Crystal record: MnPdNiIn (F-43m)

This crystal was built from MnPtNiIn (F-43m; itself made from Ni2MnGa by substitution) by replacing Pt by Pd.

Structure relaxed by PBEsol in the program GPAW. Relaxed separately: the machine-learned potential PET-OMat-S.

Computing times, on virtual CPUs of a shared server
Method | k-points | One run
PBEsol (GPAW) | 10×10×10 | 3 min on 2 CPUs
revTPSS (VASP) | 10×10×10 | not given
PET-OMat-S | n/a | under 1 s on 1 CPU
One run is the wall time to compute the 4-atom cell from scratch, at fixed geometry with those k-points, plus any analysis of its bands, orbitals and charges, which differs between methods.

A machine-learned potential finds that this structure, once disturbed, distorts and gains at least 6 meV per atom. The density of states is a broadened average over interpolated bands, and can be 20% or more from the value at the Fermi level itself. The formation energy's elemental references include antiferromagnetic fcc Mn. The Fermi velocity is from interpolated bands, which at times puts it 10 to 20% too low. The spins were started parallel, and another order may lie lower.

Property | PBEsol | PET-OMat-S
Formation energy (eV/atom) | −0.176 | −0.217
Spin moment per atom (μB) | 1.05 | n/a
Volume per atom (Å³) | 14.55 | 15.25
Density of states at E_F (states/eV per atom) | 0.57 | n/a
Mean Fermi velocity (10⁵ m/s) | 5.6 | n/a

It has no band gap in PBEsol.

At 0 K, PET-OMat-S finds almost no stiffness against one strain.

{"space_group": "F-43m (No. 216)", "abc_angstrom": [6.152, 6.152, 6.152], "angles": [90, 90, 90], "sites": [["Mn", "4b", 0, 0, 0.5], ["Ni", "4d", 0.25, 0.25, 0.75], ["In", "4a", 0, 0, 0], ["Pd", "4c", 0.25, 0.25, 0.25]]}